Relaxed structures: Al7As4Sb3

One point defect at a time was put into Al7As4Sb3: Sb-on-As antisite (site 1 of 4); As-on-Sb antisite (site 3 of 3). The perfect cell has 28 atoms. Its lattice was held, and the atoms relaxed.

Al7As4Sb3 (Cm), relaxed in HSE06:
{"group": "Cm", "cell": {"a": 29.777, "b": 4.166, "c": 5.876, "beta": 101.38}, "sites": [["Al", "2a", 0.0052, 0, 0.9918], ["Al", "2a", 0.0701, 0.5, 0.5571], ["Al", "2a", 0.1377, 0, 0.1237], ["Al", "2a", 0.2071, 0.5, 0.7265], ["Al", "2a", 0.2904, 0, 0.3089], ["Al", "2a", 0.3582, 0.5, 0.8417], ["Al", "2a", 0.4314, 0, 0.4529], ["As", "2a", 0.0031, 0.5, 0.7519], ["As", "2a", 0.0714, 0, 0.3198], ["As", "2a", 0.1366, 0.5, 0.8867], ["As", "2a", 0.3604, 0, 0.6133], ["Sb", "2a", 0.2117, 0, 0.4603], ["Sb", "2a", 0.2854, 0.5, 0.0351], ["Sb", "2a", 0.4314, 0.5, 0.1804]]}

Al7As4Sb3 (Cm), relaxed in PBEsol:
{"group": "Cm", "cell": {"a": 29.732, "b": 4.161, "c": 5.862, "beta": 101.37}, "sites": [["Al", "2a", 0.0054, 0, 0.9917], ["Al", "2a", 0.0699, 0.5, 0.5564], ["Al", "2a", 0.1376, 0, 0.1234], ["Al", "2a", 0.2068, 0.5, 0.7264], ["Al", "2a", 0.2906, 0, 0.3094], ["Al", "2a", 0.3582, 0.5, 0.8416], ["Al", "2a", 0.4315, 0, 0.4534], ["As", "2a", 0.0032, 0.5, 0.7523], ["As", "2a", 0.0715, 0, 0.3204], ["As", "2a", 0.1363, 0.5, 0.8868], ["As", "2a", 0.3606, 0, 0.6138], ["Sb", "2a", 0.2118, 0, 0.4598], ["Sb", "2a", 0.2852, 0.5, 0.0344], ["Sb", "2a", 0.4314, 0.5, 0.1802]]}

Al7As4Sb3 (Cm), relaxed in r2SCAN:
{"group": "Cm", "cell": {"a": 29.79, "b": 4.167, "c": 5.877, "beta": 101.37}, "sites": [["Al", "2a", 0.0686, 0.5, 0.5465], ["Al", "2a", 0.1417, 0, 0.1586], ["Al", "2a", 0.2095, 0.5, 0.6907], ["Al", "2a", 0.293, 0, 0.2733], ["Al", "2a", 0.3625, 0.5, 0.8767], ["Al", "2a", 0.43, 0, 0.4429], ["Al", "2a", 0.4947, 0.5, 0.0082], ["As", "2a", 0.1395, 0.5, 0.3867], ["As", "2a", 0.3635, 0, 0.1134], ["As", "2a", 0.4286, 0.5, 0.6801], ["As", "2a", 0.4969, 0, 0.248], ["Sb", "2a", 0.0686, 0, 0.8196], ["Sb", "2a", 0.2146, 0, 0.9651], ["Sb", "2a", 0.2884, 0.5, 0.54]]}

A neutral Sb-on-As antisite (site 1 of 4) in Al7As4Sb3 (Cm), 28-atom cell, relaxed in HSE06:
28
Lattice="-1.1634 4.1656 5.7598 1.1634 4.1656 -5.7598 -14.8886 -2.0828 -0.0111" pbc="T T T"
Sb -1.127 4.161 -4.73
Al -5.428 2.083 -3.991
As -11.919 2.08 -3.913
Sb -7.938 2.082 -3.116
Al -1.411 2.083 -3.146
Al -12.144 4.166 -2.58
As -3.707 2.083 -2.232
Al -8.402 0.001 -1.59
Al -8.359 4.165 -1.583
As -14.503 0 -1.441
Sb -14.523 4.165 -1.445
Al -4.041 4.168 -0.93
As -10.679 0 -0.657
As -10.62 4.166 -0.648
Al -14.731 -1.984 0.024
Al -14.735 1.983 0.022
Sb -6.443 -0.001 0.192
Sb -6.415 4.166 0.2
Al -10.922 2.089 0.689
Al -10.902 6.243 0.697
Sb -2.286 4.17 1.032
As -13.094 2.085 1.846
Al -6.654 2.083 1.753
Al -2.728 2.083 2.53
Sb -9.142 2.084 2.64
Al -13.437 4.165 3.212
As -4.964 2.083 3.517
Al -5.22 4.163 4.831

A neutral Sb-on-As antisite (site 1 of 4) in Al7As4Sb3 (Cm), 28-atom cell, relaxed in PBEsol:
28
Lattice="-1.1606 4.1606 5.746 1.1606 4.1606 -5.746 -14.8661 -2.0803 -0.0139" pbc="T T T"
Sb -1.124 4.155 -4.72
Al -5.413 2.081 -3.98
As -11.897 2.077 -3.902
Sb -7.922 2.08 -3.113
Al -1.405 2.08 -3.135
Al -12.125 4.161 -2.579
As -3.695 2.08 -2.224
Al -8.4 0.001 -1.588
Al -8.353 4.159 -1.581
As -14.478 0 -1.44
Sb -14.501 4.16 -1.445
Al -4.035 4.163 -0.929
As -10.672 0 -0.657
As -10.61 4.161 -0.646
Al -14.703 -1.98 0.023
Al -14.707 1.979 0.02
Sb -6.438 -0.001 0.186
Sb -6.407 4.162 0.196
Al -10.908 2.086 0.682
Al -10.884 6.235 0.691
Sb -2.28 4.166 1.028
Al -6.642 2.08 1.749
As -13.072 2.084 1.843
Al -2.727 2.081 2.524
Sb -9.13 2.081 2.63
Al -13.417 4.161 3.197
As -4.958 2.081 3.511
Al -5.212 4.159 4.818

A neutral Sb-on-As antisite (site 1 of 4) in Al7As4Sb3 (Cm), 28-atom cell, relaxed in r2SCAN:
28
Lattice="-1.1635 4.1667 5.7603 1.1635 4.1667 -5.7603 -14.8948 -2.0833 -0.0121" pbc="T T T"
Sb -1.127 4.162 -4.731
Al -5.428 2.084 -3.99
As -11.924 2.081 -3.914
Sb -7.942 2.083 -3.118
Al -1.411 2.083 -3.143
Al -12.147 4.167 -2.581
As -3.707 2.083 -2.232
Al -8.409 0.001 -1.589
Al -8.366 4.166 -1.583
As -14.507 0 -1.442
Sb -14.528 4.166 -1.446
Al -4.042 4.169 -0.933
As -10.686 0 -0.659
As -10.626 4.167 -0.649
Al -14.735 -1.983 0.024
Al -14.738 1.982 0.022
Sb -6.445 -0.001 0.19
Sb -6.417 4.167 0.199
Al -10.93 2.089 0.687
Al -10.909 6.244 0.694
Sb -2.287 4.172 1.032
As -13.099 2.086 1.846
Al -6.655 2.083 1.754
Al -2.731 2.084 2.531
Sb -9.148 2.084 2.639
Al -13.442 4.166 3.211
As -4.966 2.084 3.517
Al -5.22 4.164 4.828

A neutral As-on-Sb antisite (site 3 of 3) in Al7As4Sb3 (Cm), 28-atom cell, relaxed in HSE06:
28
Lattice="-1.1634 4.1656 5.7598 1.1634 4.1656 -5.7598 -14.8886 -2.0828 -0.0111" pbc="T T T"
As -1.085 4.166 -4.721
Al -5.431 2.076 -3.967
As -12.043 2.083 -3.941
Al -1.391 2.176 -3.243
Sb -7.971 2.083 -3.114
Al -12.317 4.171 -2.552
As -3.664 2.079 -2.228
Al -8.364 -0.001 -1.558
Al -8.408 4.167 -1.573
As -14.55 0 -1.453
As -14.557 4.166 -1.454
Al -4.024 4.166 -0.925
As -10.675 -0.001 -0.656
As -10.703 4.166 -0.659
Al -14.736 2.083 -0.07
Sb -6.354 0 0.216
Sb -6.425 4.166 0.198
Al -10.936 2.083 0.713
Al -10.975 6.248 0.71
Sb -2.256 4.165 1.037
As -13.145 2.083 1.831
Al -6.579 2.09 1.794
Al -2.554 1.989 2.516
Sb -9.108 2.083 2.651
Al -13.467 4.16 3.213
As -4.821 2.087 3.535
Al -5.065 4.166 4.924
Al -16.032 2.083 5.722

A neutral As-on-Sb antisite (site 3 of 3) in Al7As4Sb3 (Cm), 28-atom cell, relaxed in PBEsol:
28
Lattice="-1.1606 4.1606 5.746 1.1606 4.1606 -5.746 -14.8661 -2.0803 -0.0139" pbc="T T T"
As -1.081 4.161 -4.71
Al -5.419 2.073 -3.956
As -12.028 2.081 -3.932
Al -1.385 2.176 -3.234
Sb -7.959 2.08 -3.112
Al -12.303 4.166 -2.552
As -3.654 2.076 -2.221
Al -8.357 -0.002 -1.555
Al -8.406 4.162 -1.572
As -14.527 -0.001 -1.45
As -14.535 4.162 -1.451
Al -4.02 4.161 -0.925
As -10.665 -0.001 -0.656
As -10.697 4.161 -0.659
Al -14.709 2.081 -0.074
Sb -6.343 0 0.211
Sb -6.42 4.161 0.192
Al -10.92 2.08 0.708
Al -10.963 6.241 0.704
Sb -2.251 4.16 1.035
As -13.124 2.08 1.827
Al -6.562 2.088 1.792
Al -2.546 1.984 2.51
Sb -9.09 2.081 2.64
Al -13.447 4.155 3.2
As -4.807 2.085 3.529
Al -5.051 4.161 4.912
Al -16.006 2.08 5.704

A neutral As-on-Sb antisite (site 3 of 3) in Al7As4Sb3 (Cm), 28-atom cell, relaxed in r2SCAN:
28
Lattice="-1.1635 4.1667 5.7603 1.1635 4.1667 -5.7603 -14.8948 -2.0833 -0.0121" pbc="T T T"
As -1.084 4.167 -4.721
Al -5.431 2.076 -3.966
As -12.05 2.084 -3.943
Al -1.39 2.179 -3.242
Sb -7.976 2.083 -3.116
Al -12.324 4.172 -2.553
As -3.663 2.08 -2.228
Al -8.372 -0.001 -1.558
Al -8.416 4.168 -1.573
As -14.555 0 -1.454
As -14.562 4.167 -1.454
Al -4.023 4.167 -0.927
As -10.683 0 -0.658
As -10.711 4.167 -0.661
Al -14.74 2.084 -0.072
Sb -6.354 0 0.214
Sb -6.427 4.167 0.197
Al -10.944 2.084 0.711
Al -10.985 6.25 0.707
Sb -2.256 4.166 1.038
As -13.152 2.083 1.83
Al -6.578 2.091 1.796
Al -2.554 1.987 2.518
Sb -9.113 2.083 2.649
Al -13.473 4.161 3.212
As -4.82 2.087 3.535
Al -5.061 4.167 4.924
Al -16.038 2.083 5.722
